Relaxed structures: CoNi3Ge2Si2

Biaxial strain was applied to CoNi3Ge2Si2 in the (001) plane. Positive strain is tensile. Indices refer to the conventional cell of the ordered crystal (Pm). The atoms and the rest of the lattice relaxed, so that the only stress is the imposed one.

CoNi3Ge2Si2 (Pm), relaxed in PBEsol:
{"group": "Pm", "cell": {"a": 5.291, "b": 3.259, "c": 5.721, "beta": 90.06}, "sites": [["Co", "1b", 0.5044, 0.5, 0.6905], ["Ge", "1a", 0.1936, 0, 0.5817], ["Ge", "1b", 0.3161, 0.5, 0.0759], ["Ni", "1a", 0.5184, 0, 0.3108], ["Ni", "1a", 0.9932, 0, 0.19], ["Ni", "1b", 0.9818, 0.5, 0.8124], ["Si", "1a", 0.6805, 0, 0.9153], ["Si", "1b", 0.812, 0.5, 0.4235]]}

CoNi3Ge2Si2 (Pm), +1.5% biaxial strain in the (001) plane, relaxed in PBEsol:
{"group": "Pm", "cell": {"a": 5.371, "b": 3.308, "c": 5.639, "beta": 90.03}, "sites": [["Co", "1b", 0.5051, 0.5, 0.6895], ["Ge", "1a", 0.1944, 0, 0.5845], ["Ge", "1b", 0.3159, 0.5, 0.0784], ["Ni", "1a", 0.5196, 0, 0.3117], ["Ni", "1a", 0.9924, 0, 0.189], ["Ni", "1b", 0.9808, 0.5, 0.8132], ["Si", "1a", 0.68, 0, 0.9128], ["Si", "1b", 0.8119, 0.5, 0.4208]]}

CoNi3Ge2Si2 (Pm), +3% biaxial strain in the (001) plane, relaxed in PBEsol:
{"group": "Pm", "cell": {"a": 5.451, "b": 3.356, "c": 5.554, "beta": 90.01}, "sites": [["Co", "1b", 0.5059, 0.5, 0.3112], ["Ge", "1a", 0.1952, 0, 0.4126], ["Ge", "1b", 0.3154, 0.5, 0.9185], ["Ni", "1a", 0.5208, 0, 0.6872], ["Ni", "1a", 0.9913, 0, 0.8121], ["Ni", "1b", 0.9799, 0.5, 0.1862], ["Si", "1a", 0.6798, 0, 0.09], ["Si", "1b", 0.8116, 0.5, 0.5823]]}

CoNi3Ge2Si2 (Pm), +4.5% biaxial strain in the (001) plane, relaxed in PBEsol:
{"group": "Pm", "cell": {"a": 5.457, "b": 3.405, "c": 5.53, "beta": 90.08}, "sites": [["Co", "1b", 0.3116, 0.5, 0.5069], ["Ge", "1a", 0.4092, 0, 0.1961], ["Ge", "1b", 0.9144, 0.5, 0.3145], ["Ni", "1a", 0.686, 0, 0.5225], ["Ni", "1a", 0.8133, 0, 0.99], ["Ni", "1b", 0.1857, 0.5, 0.979], ["Si", "1a", 0.0938, 0, 0.6799], ["Si", "1b", 0.5861, 0.5, 0.811]]}

CoNi3Ge2Si2 (Pm), +4.5% biaxial strain in the (001) plane, other dimensions held, relaxed in PBEsol:
{"group": "Pm", "cell": {"a": 5.53, "b": 3.405, "c": 5.722, "beta": 90.06}, "sites": [["Co", "1b", 0.5095, 0.5, 0.6916], ["Ge", "1a", 0.1989, 0, 0.586], ["Ge", "1b", 0.3134, 0.5, 0.0787], ["Ni", "1a", 0.5188, 0, 0.3106], ["Ni", "1a", 0.987, 0, 0.1911], ["Ni", "1b", 0.9819, 0.5, 0.8109], ["Si", "1a", 0.6823, 0, 0.9113], ["Si", "1b", 0.8083, 0.5, 0.4198]]}
